Relaxed structures: NiAl2

The amount of Cd in NiAl2 was varied, by putting it in place of one Al atom in cells of 27, 12 and 6 atoms. In each cell the atoms and the lattice relaxed.

Cd substituting for Al in NiAl2 (P-3m1), 5.56% Cd, relaxed in r2SCAN (VASP):
{"group": "R3m", "cell": {"a": 8.359, "c": 18.296}, "sites": [["Al", "3a", 0, 0, 0.324], ["Al", "3a", 0, 0, 0.6567], ["Al", "9b", 0.2215, 0.443, 0.7891], ["Al", "9b", 0.2221, 0.4442, 0.4525], ["Al", "9b", 0.2222, 0.1111, 0.4533], ["Al", "18c", 0.0032, 0.3339, 0.3239], ["Cd", "3a", 0, 0, 0.9978], ["Ni", "9b", 0.105, 0.5525, 0.5533], ["Ni", "9b", 0.1102, 0.5551, 0.8892], ["Ni", "9b", 0.1102, 0.5551, 0.2219]]}

Cd substituting for Al in NiAl2 (P-3m1), 5.56% Cd, relaxed in PBEsol (Quantum ESPRESSO):
{"group": "R3m", "cell": {"a": 8.38, "c": 18.27}, "sites": [["Al", "3a", 0, 0, 0.3237], ["Al", "3a", 0, 0, 0.6565], ["Al", "9b", 0.2216, 0.4433, 0.7891], ["Al", "9b", 0.2221, 0.4441, 0.4528], ["Al", "9b", 0.2221, 0.1111, 0.4536], ["Al", "18c", 0.0027, 0.3339, 0.3237], ["Cd", "3a", 0, 0, 0.9977], ["Ni", "9b", 0.1054, 0.5527, 0.5534], ["Ni", "9b", 0.1101, 0.555, 0.8892], ["Ni", "9b", 0.1103, 0.5551, 0.2219]]}

Cd substituting for Al in NiAl2 (P-3m1), 12.5% Cd, relaxed in r2SCAN (VASP):
{"group": "P3m1", "cell": {"a": 5.602, "c": 6.158}, "sites": [["Al", "1b", "1/3", "2/3", 0.6824], ["Al", "3d", 0.3388, 0.1694, 0.702], ["Al", "3d", 0.5001, 0.0001, 0.3042], ["Cd", "1a", 0, 0, 0.3209], ["Ni", "1c", "2/3", "1/3", 0.0059], ["Ni", "3d", 0.1749, 0.3498, 0.9907]]}

Cd substituting for Al in NiAl2 (P-3m1), 12.5% Cd, relaxed in PBEsol (Quantum ESPRESSO):
{"group": "P3m1", "cell": {"a": 5.612, "c": 6.142}, "sites": [["Al", "1b", "1/3", "2/3", 0.6833], ["Al", "3d", 0.3382, 0.1691, 0.702], ["Al", "3d", 0.5001, 0.0002, 0.3037], ["Cd", "1a", 0, 0, 0.3203], ["Ni", "1c", "2/3", "1/3", 0.0055], ["Ni", "3d", 0.1746, 0.3492, 0.9913]]}

Cd substituting for Al in NiAl2 (P-3m1), 25% Cd, relaxed in r2SCAN (VASP):
6
Lattice="2.8182 0 0 -1.4091 2.4406 0 0 0 12.5733" pbc="T T T"
Cd 1.409 0.814 1.966
Al 0 1.627 4.547
Ni 0 0 6.38
Al 1.409 0.814 8.233
Al 0 1.627 10.549
Ni 0 0 12.332

Cd substituting for Al in NiAl2 (P-3m1), 25% Cd, relaxed in PBEsol (Quantum ESPRESSO):
6
Lattice="2.8191 0 0 -1.4096 2.4414 0 0 0 12.519" pbc="T T T"
Cd 1.41 0.814 1.956
Al 0 1.628 4.514
Ni 0 0 6.344
Al 1.41 0.814 8.192
Al 0 1.628 10.515
Ni 0 0 12.296
